Relaxed structures from a DFT study of Ge on Sb's site in GaSb (F-43m)

They can include metastable forms and reference structures, such as a clean host or a free molecule. Learned potentials proposed many of the starting structures, and made any amorphous part.

A periodic cell (Ga27GeSb26, charge -1), relaxed in r2SCAN+rVV10:
54
Lattice="9.157 0 -9.157 0 9.157 -9.157 9.157 9.157 0" pbc="T T T"
Ga 15.265 15.269 -18.298
Ga 9.274 9.262 -18.198
Ga 12.111 12.102 -18.218
Ge 10.684 10.704 -16.785
Sb 13.713 13.715 -16.816
Sb 16.812 16.815 -16.801
Ga 12.098 9.262 -15.376
Ga 9.248 12.101 -15.36
Ga 9.15 6.12 -15.252
Ga 6.115 9.15 -15.255
Ga 15.241 12.215 -15.259
Ga 12.211 15.243 -15.264
Sb 10.698 7.659 -13.759
Sb 7.646 10.698 -13.753
Sb 13.71 10.659 -13.764
Sb 10.657 13.715 -13.764
Sb 16.79 13.726 -13.736
Sb 13.732 16.782 -13.739
Ga 9.155 3.057 -12.188
Ga 6.107 6.102 -12.21
Ga 12.197 6.114 -12.211
Ga 3.06 9.151 -12.197
Ga 9.154 9.155 -12.22
Ga 15.266 9.182 -12.21
Ga 6.106 12.207 -12.208
Ga 12.215 12.218 -12.234
Ga 9.176 15.268 -12.21
Sb 10.711 4.56 -10.661
Sb 7.637 7.627 -10.68
Sb 13.744 7.635 -10.688
Sb 4.562 10.701 -10.665
Sb 10.687 10.689 -10.693
Sb 16.818 10.658 -10.653
Sb 7.632 13.747 -10.684
Sb 13.737 13.728 -10.684
Sb 10.67 16.814 -10.66
Ga 6.126 3.058 -9.162
Ga 3.063 6.119 -9.166
Ga 9.159 6.088 -9.158
Ga 6.096 9.154 -9.164
Ga 12.213 9.163 -9.159
Ga 9.16 12.215 -9.158
Sb 7.654 4.56 -7.607
Sb 10.685 7.63 -7.632
Sb 4.558 7.659 -7.619
Sb 7.624 10.688 -7.632
Sb 13.746 10.688 -7.63
Sb 10.685 13.751 -7.631
Ga 3.052 3.058 -6.104
Ga 6.104 6.113 -6.121
Ga 9.157 9.161 -6.104
Sb 4.581 4.589 -4.578
Sb 7.629 7.633 -4.575
Sb 10.685 10.686 -4.569

A periodic cell (Ga64GeSb63, charge -1), relaxed in r2SCAN+rVV10:
128
Lattice="-12.2093 0 12.2093 0 12.2093 12.2093 -12.2093 12.2093 0" pbc="T T T"
Ga -6.105 6.104 0.001
Ga -12.215 9.172 3.06
Ga -15.246 12.202 3.059
Sb -4.578 4.573 4.577
Sb -7.633 7.629 4.576
Sb -10.665 10.707 4.553
Sb -13.71 13.75 4.553
Ga -6.105 -0.001 6.106
Ga -12.209 6.103 6.105
Ga -6.107 6.101 6.103
Ga -9.167 9.167 6.094
Ga -12.215 12.202 6.09
Ga -15.25 15.251 6.094
Sb -7.633 4.573 7.631
Sb -10.68 7.628 7.631
Sb -4.579 7.629 7.63
Sb -13.736 10.681 7.631
Sb -7.634 10.683 7.631
Sb -16.788 13.736 7.63
Sb -10.681 13.733 7.617
Sb -13.734 16.784 7.631
Ga -12.216 3.054 9.175
Ga -15.262 6.103 9.158
Ga -9.166 6.091 9.169
Ga -12.211 9.153 9.156
Ga -6.106 9.157 9.159
Ga -21.362 12.202 9.175
Ga -15.264 12.206 9.156
Ga -9.163 12.211 9.153
Ga -18.325 15.25 9.169
Ga -12.206 15.254 9.152
Ga -6.104 15.26 9.157
Ga -15.261 18.312 9.159
Ga -9.157 18.313 9.156
Sb -10.665 4.55 10.707
Sb -13.734 7.627 10.684
Sb -7.633 7.629 10.685
Sb -16.788 10.681 10.683
Sb -10.683 10.68 10.684
Sb -4.578 10.683 10.686
Sb -13.735 13.734 10.683
Sb -7.632 13.732 10.684
Sb -19.866 13.751 10.709
Sb -16.788 16.783 10.685
Sb -10.685 16.784 10.683
Sb -13.733 19.839 10.686
Ga -15.245 3.054 12.203
Ga -12.214 6.083 12.205
Ga -9.163 9.15 12.214
Ga -21.36 9.172 12.204
Ga -15.263 9.153 12.209
Ga -18.331 12.202 12.205
Ga -12.21 12.208 12.209
Ga -6.103 12.211 12.215
Ga -15.267 15.254 12.213
Ga -9.158 15.26 12.209
Ga -18.326 18.3 12.216
Ga -12.205 18.316 12.214
Ga -15.25 21.377 12.218
Ga -24.309 12.317 12.321
Ga -21.478 15.148 12.317
Sb -16.787 7.628 13.739
Sb -10.683 7.613 13.735
Sb -13.734 10.681 13.736
Sb -7.632 10.68 13.735
Ge -22.895 13.738 13.734
Sb -16.802 13.733 13.736
Sb -10.683 13.733 13.735
Sb -4.565 13.733 13.735
Sb -19.866 16.757 13.715
Sb -13.735 16.784 13.733
Sb -7.632 16.783 13.737
Sb -16.789 19.837 13.731
Sb -10.683 19.852 13.735
Sb -13.709 22.916 13.718
Sb -13.712 4.55 13.752
Sb -19.866 10.707 13.755
Ga -21.481 12.318 15.148
Ga -24.313 15.149 15.152
Ga -15.25 6.091 15.253
Ga -12.205 9.15 15.257
Ga -18.326 9.167 15.253
Ga -15.266 12.211 15.256
Ga -9.157 12.207 15.262
Ga -18.333 15.264 15.268
Ga -12.21 15.26 15.262
Ga -6.101 15.254 15.257
Ga -21.363 18.291 15.265
Ga -15.264 18.313 15.262
Ga -9.162 18.316 15.257
Ga -18.313 21.362 15.263
Sb -13.733 7.628 16.785
Sb -16.787 10.683 16.785
Sb -10.683 10.68 16.786
Sb -19.867 13.712 16.761
Sb -13.735 13.732 16.787
Sb -7.632 13.735 16.787
Sb -22.912 16.758 16.762
Sb -16.788 16.785 16.787
Sb -10.681 16.784 16.787
Sb -19.842 19.837 16.785
Sb -13.736 19.837 16.789
Sb -16.789 22.891 16.79
Ga -15.26 9.157 18.313
Ga -18.326 12.214 18.302
Ga -12.204 12.211 18.317
Ga -21.361 15.264 18.295
Ga -15.263 15.26 18.315
Ga -9.162 15.254 18.319
Ga -24.412 18.3 18.303
Ga -18.316 18.312 18.313
Ga -21.365 21.362 18.315
Ga -15.264 21.363 18.316
Sb -13.732 10.683 19.84
Sb -16.788 13.729 19.839
Sb -19.841 16.785 19.841
Sb -13.734 16.786 19.84
Sb -22.897 19.838 19.839
Sb -16.789 19.835 19.84
Sb -19.841 22.891 19.84
Sb -10.684 13.733 19.854
Ga -15.25 12.215 21.379
Ga -24.411 21.377 21.379
Ga -18.314 21.363 21.365
Sb -13.71 13.712 22.918
Sb -16.789 16.787 22.893
Sb -19.84 19.838 22.892
Sb -22.912 22.916 22.919

A periodic cell (Ga27GeSb26, charge -1), relaxed in HSE06:
54
Lattice="9.157 0 -9.157 0 9.157 -9.157 9.157 9.157 0" pbc="T T T"
Ga 15.265 15.269 -18.298
Ga 9.274 9.262 -18.198
Ga 12.111 12.102 -18.218
Ge 10.684 10.704 -16.785
Sb 13.713 13.715 -16.816
Sb 16.812 16.815 -16.801
Ga 12.098 9.262 -15.376
Ga 9.248 12.101 -15.36
Ga 9.15 6.12 -15.252
Ga 6.115 9.15 -15.255
Ga 15.241 12.215 -15.259
Ga 12.211 15.243 -15.264
Sb 10.698 7.659 -13.759
Sb 7.646 10.698 -13.753
Sb 13.71 10.659 -13.764
Sb 10.657 13.715 -13.764
Sb 16.79 13.726 -13.736
Sb 13.732 16.782 -13.739
Ga 9.155 3.057 -12.188
Ga 6.107 6.102 -12.21
Ga 12.197 6.114 -12.211
Ga 3.06 9.151 -12.197
Ga 9.154 9.155 -12.22
Ga 15.266 9.182 -12.21
Ga 6.106 12.207 -12.208
Ga 12.215 12.218 -12.234
Ga 9.176 15.268 -12.21
Sb 10.711 4.56 -10.661
Sb 7.637 7.627 -10.68
Sb 13.744 7.635 -10.688
Sb 4.562 10.701 -10.665
Sb 10.687 10.689 -10.693
Sb 16.818 10.658 -10.653
Sb 7.632 13.747 -10.684
Sb 13.737 13.728 -10.684
Sb 10.67 16.814 -10.66
Ga 6.126 3.058 -9.162
Ga 3.063 6.119 -9.166
Ga 9.159 6.088 -9.158
Ga 6.096 9.154 -9.164
Ga 12.213 9.163 -9.159
Ga 9.16 12.215 -9.158
Sb 7.654 4.56 -7.607
Sb 10.685 7.63 -7.632
Sb 4.558 7.659 -7.619
Sb 7.624 10.688 -7.632
Sb 13.746 10.688 -7.63
Sb 10.685 13.751 -7.631
Ga 3.052 3.058 -6.104
Ga 6.104 6.113 -6.121
Ga 9.157 9.161 -6.104
Sb 4.581 4.589 -4.578
Sb 7.629 7.633 -4.575
Sb 10.685 10.686 -4.569

A periodic cell (Ga27GeSb26, net moment 1 μB), relaxed in HSE06:
54
Lattice="9.157 0 -9.157 0 9.157 -9.157 9.157 9.157 0" pbc="T T T"
Ga 9.264 9.259 -18.211
Ga 12.104 12.108 -18.222
Ge 10.677 10.684 -16.795
Sb 13.708 13.704 -16.823
Sb 16.807 16.802 -16.805
Ga 12.094 9.265 -15.381
Ga 9.249 12.108 -15.37
Ga 9.148 6.123 -15.256
Ga 6.113 9.156 -15.26
Ga 15.238 12.22 -15.264
Ga 12.209 15.245 -15.268
Sb 10.695 7.651 -13.761
Sb 7.646 10.691 -13.758
Sb 13.705 10.65 -13.771
Sb 10.651 13.705 -13.769
Sb 16.786 13.72 -13.74
Sb 13.729 16.773 -13.744
Ga 9.153 3.064 -12.191
Ga 6.106 6.108 -12.213
Ga 12.196 6.124 -12.212
Ga 3.058 9.157 -12.203
Ga 9.152 9.163 -12.223
Ga 15.262 9.191 -12.215
Ga 12.213 12.222 -12.241
Sb 10.709 4.553 -10.663
Sb 7.636 7.621 -10.683
Sb 13.742 7.631 -10.69
Sb 4.559 10.691 -10.668
Sb 10.687 10.683 -10.697
Sb 16.815 10.653 -10.659
Sb 7.632 13.735 -10.687
Sb 13.734 13.721 -10.69
Sb 10.669 16.802 -10.669
Ga 6.124 3.064 -9.165
Ga 3.06 6.123 -9.17
Ga 9.158 6.094 -9.16
Ga 6.096 9.161 -9.166
Ga 12.212 9.17 -9.161
Ga 9.161 12.217 -9.159
Ga 15.261 6.115 -9.149
Sb 7.652 4.553 -7.61
Sb 10.687 7.621 -7.636
Sb 4.556 7.651 -7.623
Sb 7.624 10.681 -7.633
Sb 13.745 10.683 -7.632
Sb 10.685 13.742 -7.633
Ga 3.054 3.064 -6.105
Ga 6.104 6.123 -6.121
Ga 9.161 9.168 -6.109
Sb 4.581 4.586 -4.579
Sb 7.629 7.631 -4.579
Sb 10.685 10.682 -4.571
Ga 6.104 3.058 -3.055
Ga 9.169 6.116 -3.059

A periodic cell (Ga27GeSb26, charge -1), relaxed in DD-RSH-CAM:
54
Lattice="9.157 0 -9.157 0 9.157 -9.157 9.157 9.157 0" pbc="T T T"
Ga 15.265 15.269 -18.298
Ga 9.274 9.262 -18.198
Ga 12.111 12.102 -18.218
Ge 10.684 10.704 -16.785
Sb 13.713 13.715 -16.816
Sb 16.812 16.815 -16.801
Ga 12.098 9.262 -15.376
Ga 9.248 12.101 -15.36
Ga 9.15 6.12 -15.252
Ga 6.115 9.15 -15.255
Ga 15.241 12.215 -15.259
Ga 12.211 15.243 -15.264
Sb 10.698 7.659 -13.759
Sb 7.646 10.698 -13.753
Sb 13.71 10.659 -13.764
Sb 10.657 13.715 -13.764
Sb 16.79 13.726 -13.736
Sb 13.732 16.782 -13.739
Ga 9.155 3.057 -12.188
Ga 6.107 6.102 -12.21
Ga 12.197 6.114 -12.211
Ga 3.06 9.151 -12.197
Ga 9.154 9.155 -12.22
Ga 15.266 9.182 -12.21
Ga 6.106 12.207 -12.208
Ga 12.215 12.218 -12.234
Ga 9.176 15.268 -12.21
Sb 10.711 4.56 -10.661
Sb 7.637 7.627 -10.68
Sb 13.744 7.635 -10.688
Sb 4.562 10.701 -10.665
Sb 10.687 10.689 -10.693
Sb 16.818 10.658 -10.653
Sb 7.632 13.747 -10.684
Sb 13.737 13.728 -10.684
Sb 10.67 16.814 -10.66
Ga 6.126 3.058 -9.162
Ga 3.063 6.119 -9.166
Ga 9.159 6.088 -9.158
Ga 6.096 9.154 -9.164
Ga 12.213 9.163 -9.159
Ga 9.16 12.215 -9.158
Sb 7.654 4.56 -7.607
Sb 10.685 7.63 -7.632
Sb 4.558 7.659 -7.619
Sb 7.624 10.688 -7.632
Sb 13.746 10.688 -7.63
Sb 10.685 13.751 -7.631
Ga 3.052 3.058 -6.104
Ga 6.104 6.113 -6.121
Ga 9.157 9.161 -6.104
Sb 4.581 4.589 -4.578
Sb 7.629 7.633 -4.575
Sb 10.685 10.686 -4.569

A periodic cell (Ga27GeSb26, net moment 1 μB), relaxed in DD-RSH-CAM:
54
Lattice="9.157 0 -9.157 0 9.157 -9.157 9.157 9.157 0" pbc="T T T"
Ga 9.264 9.259 -18.211
Ga 12.104 12.108 -18.222
Ge 10.677 10.684 -16.795
Sb 13.708 13.704 -16.823
Sb 16.807 16.802 -16.805
Ga 12.094 9.265 -15.381
Ga 9.249 12.108 -15.37
Ga 9.148 6.123 -15.256
Ga 6.113 9.156 -15.26
Ga 15.238 12.22 -15.264
Ga 12.209 15.245 -15.268
Sb 10.695 7.651 -13.761
Sb 7.646 10.691 -13.758
Sb 13.705 10.65 -13.771
Sb 10.651 13.705 -13.769
Sb 16.786 13.72 -13.74
Sb 13.729 16.773 -13.744
Ga 9.153 3.064 -12.191
Ga 6.106 6.108 -12.213
Ga 12.196 6.124 -12.212
Ga 3.058 9.157 -12.203
Ga 9.152 9.163 -12.223
Ga 15.262 9.191 -12.215
Ga 12.213 12.222 -12.241
Sb 10.709 4.553 -10.663
Sb 7.636 7.621 -10.683
Sb 13.742 7.631 -10.69
Sb 4.559 10.691 -10.668
Sb 10.687 10.683 -10.697
Sb 16.815 10.653 -10.659
Sb 7.632 13.735 -10.687
Sb 13.734 13.721 -10.69
Sb 10.669 16.802 -10.669
Ga 6.124 3.064 -9.165
Ga 3.06 6.123 -9.17
Ga 9.158 6.094 -9.16
Ga 6.096 9.161 -9.166
Ga 12.212 9.17 -9.161
Ga 9.161 12.217 -9.159
Ga 15.261 6.115 -9.149
Sb 7.652 4.553 -7.61
Sb 10.687 7.621 -7.636
Sb 4.556 7.651 -7.623
Sb 7.624 10.681 -7.633
Sb 13.745 10.683 -7.632
Sb 10.685 13.742 -7.633
Ga 3.054 3.064 -6.105
Ga 6.104 6.123 -6.121
Ga 9.161 9.168 -6.109
Sb 4.581 4.586 -4.579
Sb 7.629 7.631 -4.579
Sb 10.685 10.682 -4.571
Ga 6.104 3.058 -3.055
Ga 9.169 6.116 -3.059
